Relaxed structures: Ag3Cu

The outermost plane of Ag on both faces of a (0001) film of Ag3Cu was replaced by Mg, Zn or Au. The film has 16 atoms in its cell. They relaxed, at the in-plane lattice that an earlier step gave it.

A (0001) film of Ag3Cu, about 9 Å thick, relaxed in PBEsol (Quantum ESPRESSO):
16
Lattice="5.5905 0 0 -2.7952 4.8415 0 0 0 19.8397" pbc="T T F"
Ag 1.409 0.813 6.495
Ag 4.182 0.813 6.495
Ag 2.795 3.215 6.495
Cu 0 3.228 6.628
Ag 0 1.634 8.793
Cu 2.795 1.614 8.772
Ag -1.381 4.025 8.793
Ag 1.381 4.025 8.793
Ag 1.415 0.817 11.047
Ag 4.176 0.817 11.047
Ag 2.795 3.208 11.047
Cu 0 3.228 11.068
Cu 2.795 1.614 13.211
Ag 0 1.627 13.344
Ag -1.386 4.028 13.344
Ag 1.386 4.028 13.344

A (0001) film of Ag3Cu, about 9 Å thick, with Mg for the outermost Ag, relaxed in PBEsol (Quantum ESPRESSO):
16
Lattice="5.5905 0 0 -2.7952 4.8415 0 0 0 19.8342" pbc="T T F"
Mg 1.406 0.812 6.376
Mg 4.184 0.812 6.376
Mg 2.795 3.218 6.376
Cu 0 3.228 6.58
Ag 0 1.625 8.756
Cu 2.795 1.614 8.783
Ag -1.388 4.029 8.756
Ag 1.388 4.029 8.756
Ag 1.407 0.813 11.078
Ag 4.183 0.813 11.078
Cu 0 3.228 11.051
Ag 2.795 3.216 11.078
Cu 2.795 1.614 13.255
Mg 0 1.624 13.458
Mg -1.389 4.03 13.458
Mg 1.389 4.03 13.458

A (0001) film of Ag3Cu, about 9 Å thick, with Zn for the outermost Ag, relaxed in PBEsol (Quantum ESPRESSO):
16
Lattice="5.5905 0 0 -2.7952 4.8415 0 0 0 19.8342" pbc="T T F"
Zn 1.429 0.825 6.581
Zn 4.162 0.825 6.581
Cu 0 3.228 6.613
Zn 2.795 3.192 6.581
Ag 0 1.63 8.775
Cu 2.795 1.614 8.763
Ag -1.384 4.027 8.775
Ag 1.384 4.027 8.775
Ag 1.412 0.815 11.059
Ag 4.179 0.815 11.059
Cu 0 3.228 11.072
Ag 2.795 3.212 11.059
Cu 2.795 1.614 13.221
Zn 0 1.65 13.253
Zn -1.367 4.017 13.253
Zn 1.367 4.017 13.253

A (0001) film of Ag3Cu, about 9 Å thick, with Au for the outermost Ag, relaxed in PBEsol (Quantum ESPRESSO):
16
Lattice="5.5905 0 0 -2.7952 4.8415 0 0 0 19.8342" pbc="T T F"
Au 1.407 0.812 6.489
Au 4.184 0.812 6.489
Au 2.795 3.217 6.489
Cu 0 3.228 6.58
Cu 2.795 1.614 8.73
Ag 0 1.641 8.805
Ag -1.374 4.021 8.805
Ag 1.374 4.021 8.805
Ag 1.422 0.821 11.029
Ag 4.169 0.821 11.029
Ag 2.795 3.2 11.029
Cu 0 3.228 11.104
Au 0 1.624 13.345
Cu 2.795 1.614 13.254
Au -1.389 4.029 13.345
Au 1.389 4.029 13.345
